Relaxed structures: Cd2Zn3S3Te2

In Cd2Zn3S3Te2, one Te atom in 8 (site 2 of 2) was replaced by Cl or Sb. All runs used one cell of 40 atoms, in which the atoms and the lattice relaxed.

Cd2Zn3S3Te2 (R3m), relaxed in r2SCAN+D3(BJ)-ATM:
{"group": "R3m", "cell": {"a": 4.142, "c": 50.63}, "sites": [["Cd", "3a", 0, 0, 0.2653], ["Cd", "3a", 0, 0, 0.461], ["S", "3a", 0, 0, 0.0528], ["S", "3a", 0, 0, 0.7774], ["S", "3a", 0, 0, 0.9149], ["Te", "3a", 0, 0, 0.3207], ["Te", "3a", 0, 0, 0.5165], ["Zn", "3a", 0, 0, 0.0071], ["Zn", "3a", 0, 0, 0.7316], ["Zn", "3a", 0, 0, 0.8693]]}

Cl substituting for Te (site 2 of 2) in Cd2Zn3S3Te2 (R3m), 1 in 8, relaxed in r2SCAN:
{"group": "R3m", "cell": {"a": 8.303, "c": 51.043}, "sites": [["Cd", "3a", 0, 0, 0.7651], ["Cd", "3a", 0, 0, 0.9603], ["Cd", "9b", 0.0014, 0.5007, 0.9601], ["Cd", "9b", 0.1669, 0.3337, 0.0992], ["Cl", "3a", 0, 0, 0.0204], ["S", "3a", 0, 0, 0.2768], ["S", "3a", 0, 0, 0.4152], ["S", "3a", 0, 0, 0.5528], ["S", "9b", 0.0006, 0.5003, 0.5527], ["S", "9b", 0.1667, 0.3334, 0.6108], ["S", "9b", 0.168, 0.336, 0.7478], ["Te", "3a", 0, 0, 0.8204], ["Te", "9b", 0.0001, 0.5, 0.8209], ["Te", "9b", 0.0029, 0.5015, 0.0159], ["Zn", "3a", 0, 0, 0.2309], ["Zn", "3a", 0, 0, 0.3702], ["Zn", "3a", 0, 0, 0.5074], ["Zn", "9b", 0.001, 0.5005, 0.5073], ["Zn", "9b", 0.005, 0.5025, 0.3697], ["Zn", "9b", 0.1667, 0.3334, 0.5647]]}

Cl substituting for Te (site 2 of 2) in Cd2Zn3S3Te2 (R3m), 1 in 8, relaxed in PBEsol:
{"group": "R3m", "cell": {"a": 8.233, "c": 50.618}, "sites": [["Cd", "3a", 0, 0, 0.5402], ["Cd", "3a", 0, 0, 0.7352], ["Cd", "9b", 0.0001, 0.5001, 0.7341], ["Cd", "9b", 0.1678, 0.3355, 0.873], ["Cl", "3a", 0, 0, 0.4805], ["S", "3a", 0, 0, 0.0846], ["S", "3a", 0, 0, 0.2232], ["S", "3a", 0, 0, 0.947], ["S", "9b", 0.0031, 0.5016, 0.0855], ["S", "9b", 0.167, 0.3339, 0.5556], ["S", "9b", 0.1671, 0.3341, 0.2805], ["Te", "3a", 0, 0, 0.6798], ["Te", "9b", 0.1667, 0.3335, 0.0125], ["Te", "9b", 0.1683, 0.3365, 0.8174], ["Zn", "3a", 0, 0, 0.1296], ["Zn", "3a", 0, 0, 0.2692], ["Zn", "3a", 0, 0, 0.9926], ["Zn", "9b", 0.0001, 0.5001, 0.2686], ["Zn", "9b", 0.1674, 0.3348, 0.3261], ["Zn", "9b", 0.1679, 0.3358, 0.4638]]}

Cl substituting for Te (site 2 of 2) in Cd2Zn3S3Te2 (R3m), 1 in 8, relaxed in r2SCAN+D3(BJ)-ATM:
{"group": "R3m", "cell": {"a": 8.264, "c": 50.813}, "sites": [["Cd", "3a", 0, 0, 0.265], ["Cd", "3a", 0, 0, 0.4613], ["Cd", "9b", 0.0011, 0.5006, 0.46], ["Cd", "9b", 0.1668, 0.3336, 0.5992], ["Cl", "3a", 0, 0, 0.5201], ["S", "3a", 0, 0, 0.053], ["S", "3a", 0, 0, 0.7767], ["S", "3a", 0, 0, 0.9152], ["S", "9b", 0.0007, 0.5003, 0.0527], ["S", "9b", 0.1672, 0.3345, 0.1109], ["S", "9b", 0.1681, 0.3362, 0.2477], ["Te", "3a", 0, 0, 0.3203], ["Te", "9b", 0, 0.5, 0.3209], ["Te", "9b", 0.003, 0.5015, 0.5158], ["Zn", "3a", 0, 0, 0.0075], ["Zn", "3a", 0, 0, 0.7308], ["Zn", "3a", 0, 0, 0.8702], ["Zn", "9b", 0.0012, 0.5006, 0.0073], ["Zn", "9b", 0.0045, 0.5022, 0.8695], ["Zn", "9b", 0.1669, 0.3338, 0.0647]]}

Sb substituting for Te (site 2 of 2) in Cd2Zn3S3Te2 (R3m), 1 in 8, spin-polarized, relaxed in r2SCAN:
{"group": "R3m", "cell": {"a": 8.282, "c": 51.172}, "sites": [["Cd", "3a", 0, 0, 0.2664], ["Cd", "3a", 0, 0, 0.462], ["Cd", "9b", 0.1669, 0.3338, 0.5988], ["Cd", "9b", 0.1677, 0.3353, 0.7939], ["S", "3a", 0, 0, 0.0522], ["S", "3a", 0, 0, 0.7774], ["S", "3a", 0, 0, 0.9144], ["S", "9b", 0.002, 0.501, 0.9153], ["S", "9b", 0.1669, 0.3338, 0.1101], ["S", "9b", 0.1671, 0.3341, 0.3859], ["Sb", "3a", 0, 0, 0.5158], ["Te", "3a", 0, 0, 0.3213], ["Te", "9b", 0, 0.5, 0.3205], ["Te", "9b", 0.1677, 0.3353, 0.8496], ["Zn", "3a", 0, 0, 0.007], ["Zn", "3a", 0, 0, 0.7319], ["Zn", "3a", 0, 0, 0.8691], ["Zn", "9b", 0.0007, 0.5004, 0.7315], ["Zn", "9b", 0.1673, 0.3346, 0.3406], ["Zn", "9b", 0.1696, 0.3391, 0.2036]]}

Sb substituting for Te (site 2 of 2) in Cd2Zn3S3Te2 (R3m), 1 in 8, spin-polarized, relaxed in PBEsol:
{"group": "R3m", "cell": {"a": 8.21, "c": 50.796}, "sites": [["Cd", "3a", 0, 0, 0.7665], ["Cd", "3a", 0, 0, 0.9619], ["Cd", "9b", 0.1669, 0.3338, 0.0988], ["Cd", "9b", 0.1677, 0.3354, 0.294], ["S", "3a", 0, 0, 0.2775], ["S", "3a", 0, 0, 0.4145], ["S", "3a", 0, 0, 0.5523], ["S", "9b", 0.002, 0.501, 0.4154], ["S", "9b", 0.1669, 0.3338, 0.6102], ["S", "9b", 0.1671, 0.3341, 0.886], ["Sb", "3a", 0, 0, 0.0156], ["Te", "3a", 0, 0, 0.8212], ["Te", "9b", 0.0001, 0.5, 0.8204], ["Te", "9b", 0.1679, 0.3357, 0.3495], ["Zn", "3a", 0, 0, 0.2319], ["Zn", "3a", 0, 0, 0.3691], ["Zn", "3a", 0, 0, 0.5069], ["Zn", "9b", 0.0008, 0.5004, 0.2314], ["Zn", "9b", 0.1674, 0.3347, 0.8406], ["Zn", "9b", 0.1696, 0.3392, 0.7036]]}

Sb substituting for Te (site 2 of 2) in Cd2Zn3S3Te2 (R3m), 1 in 8, spin-polarized, relaxed in r2SCAN+D3(BJ)-ATM:
{"group": "R3m", "cell": {"a": 8.244, "c": 50.984}, "sites": [["Cd", "3a", 0, 0, 0.7665], ["Cd", "3a", 0, 0, 0.962], ["Cd", "9b", 0.1669, 0.3338, 0.0988], ["Cd", "9b", 0.1677, 0.3354, 0.2939], ["S", "3a", 0, 0, 0.2774], ["S", "3a", 0, 0, 0.4144], ["S", "3a", 0, 0, 0.5523], ["S", "9b", 0.002, 0.501, 0.4153], ["S", "9b", 0.1669, 0.3338, 0.6101], ["S", "9b", 0.1671, 0.3342, 0.8859], ["Sb", "3a", 0, 0, 0.0157], ["Te", "3a", 0, 0, 0.8213], ["Te", "9b", 0, 0.5, 0.8205], ["Te", "9b", 0.1677, 0.3355, 0.3496], ["Zn", "3a", 0, 0, 0.2318], ["Zn", "3a", 0, 0, 0.3691], ["Zn", "3a", 0, 0, 0.507], ["Zn", "9b", 0.0007, 0.5003, 0.2314], ["Zn", "9b", 0.1674, 0.3347, 0.8406], ["Zn", "9b", 0.1696, 0.3392, 0.7036]]}
